Computed properties of Ta2Nb2W2C3N3 (P1)

This crystal was modelled from TaNbWN3 (Cm; itself made from NbN by substitution) by replacing 50% of the N by C in an ordered pattern.

Method
The geometry is from PBE (VASP, 520 eV cutoff). Values from the machine-learned potential PET-OMAD-S follow a separate relaxation.

Computing times, on virtual CPUs of a shared server
Method | k-points | One run
PBE (VASP) | 8×6×5 | 3.3 min on 4 CPUs
r2SCAN (VASP) | 8×6×5 | 3.7 min on 8 CPUs
PET-OMAD-S | n/a | under 1 s on 1 CPU
One run is the wall time to compute the 12-atom cell from scratch, at fixed geometry with those k-points, plus any analysis of its bands, orbitals and charges, which differs between methods.

The density of states is a broadened average over interpolated bands, and can be 20% or more from the value at the Fermi level itself. The orbitals' densities at the program's own Fermi level add up to more than the PBE density of states. Two such values in three are over 10% too low, and some by half. The formation energy's elemental references include diamond-cubic C.

Properties
Property | Method and value
Formation energy (eV/atom) | PBE gives −0.635, PET-OMAD-S gives −0.757
Volume per atom (Å³) | PBE gives 10.92, PET-OMAD-S gives 10.65
Bulk modulus (GPa) | PET-OMAD-S gives 321
Density of states within 0.4 eV of E_F (states/eV per atom) | PBE gives 0.29

It has no band gap in PBE, and the states at the Fermi level are mainly Nb d, Ta d and W d.

Stability
At 0 K, PET-OMAD-S finds no imaginary vibration in a supercell of 24 atoms. Its PBE energy of mixing from TaNbWN3 and TaNbWC3 in the Cm structure is −121 meV/atom.

Structure
The crystal is triclinic (P1). Its primitive cell in POSCAR format:
Ta2Nb2W2C3N3
1.0
-3.852 1.4801 0.0134
3.8527 4.4418 -0.0137
-2.5916 -1.4805 -5.7377
C N Nb Ta W
3 3 2 2 2
Direct
0.7774 0.3353 0.7756
0.9463 0.8345 0.4508
0.1115 0.3316 0.1065
0.2739 0.8305 0.7739
0.4448 0.3361 0.4519
0.6117 0.8326 0.1089
0.0581 0.6653 0.0541
0.5579 0.1655 0.0524
0.8854 0.1686 0.3921
0.3862 0.6673 0.3897
0.2227 0.167 0.7224
0.7242 0.6657 0.7216